Computed properties of ScHfRuCo (F-43m)

The starting structure is a calculated one from the Alexandria database (agm001312581).

How was it computed?
We optimised the atoms and lattice with plane-wave r2SCAN, keeping the symmetry. For comparison we relaxed it with the hybrid HSE06.

Computing times, on virtual CPUs of a shared Intel Xeon server
Method | k-points | One run
r2SCAN | 11×11×11 | 53 s on 1 CPU
r2SCAN+rVV10 | 11×11×11 | 34 s on 1 CPU
HSE06 | 9×9×9 | 87 s on 6 CPUs
HISS+SOC | 9×9×9 | 3.8 min on 16 CPUs
PBEsol+DMFT (w2dynamics) | 16×16×16 | not given
One run is the wall time to compute the 4-atom cell from scratch, at fixed geometry with those k-points, plus any analysis of its bands, orbitals and charges, which differs between methods. DMFT's k-points and times are for primitive cells, which can have fewer atoms, and one run covers its bands and all the iterations of its loop.

The properties listed below are for a state with no moment on Co. The plasma energy is the unscreened one, from the bands' slopes on the Fermi surface, which was sampled on a fine grid of its own, and not on the k-mesh. It is not the plasmon's energy, which is shifted by transitions between bands. Among metals that have been measured, Drude fits to optical data mostly come within 10% of such values for simple and noble metals. They are up to about 40% lower for transition metals and their compounds, and lower still for strongly correlated ones. Spin-orbit coupling can matter with Hf: in tests on metals with 5d elements, it lowered the plasma energy by 5% typically and 17% at most. The resistivity is only the part that phonons cause in a perfect, ordered crystal, by the Boltzmann equation with harmonic phonons and no thermal expansion. In tests, half of 74 compounds measured 1.1 to 2 times r2SCAN's value, or 1.2 to 2.1 times PBEsol's, in part from their defects. A quarter measured more, carbides often several times as much, and a few about a third less than was computed. Spin-orbit coupling is left out, and can matter with Hf: in tests with Ta, W, Re, Ir and Pt, leaving it out put the resistivity 4 to 36% low. HSE06 tends to make a metal's bands too wide and its moments too large, so a GGA is often nearer to measurement.

Where are the atoms?
The crystal is cubic, F-43m (No. 216), with a = 6.335 Å. Its sites are Sc 4a (0, 0, 0); Co 4c (1/4, 1/4, 1/4); Ru 4d (1/4, 1/4, 3/4); Hf 4b (0, 0, 1/2).

What does the calculation predict?
Property | r2SCAN | HSE06
Formation energy (eV/atom) | −0.549 | −0.578
Volume per atom (Å³) | 15.89 | 15.92
Resistivity from phonons at 300 K (mean over directions), in μΩ cm | 6.4 | n/a
Drude plasma energy (mean over directions), in eV | 3.28 | n/a

It has no band gap in r2SCAN. It has none in HSE06 or HISS+SOC either. Dynamical mean-field theory (PBEsol+DMFT in w2dynamics; U = 7.3 eV and J = 0.88 eV on Co d; U = 4.7 eV and J = 0.62 eV on Ru d) describes the paramagnet at 600 K. Such results depend on U and J. The paramagnet is a Fermi liquid. It has a mass enhancement of 1.4 and no large unscreened d moment.

What is known of its stability?
At 0 K, r2SCAN finds no imaginary vibration in a supercell of 256 atoms.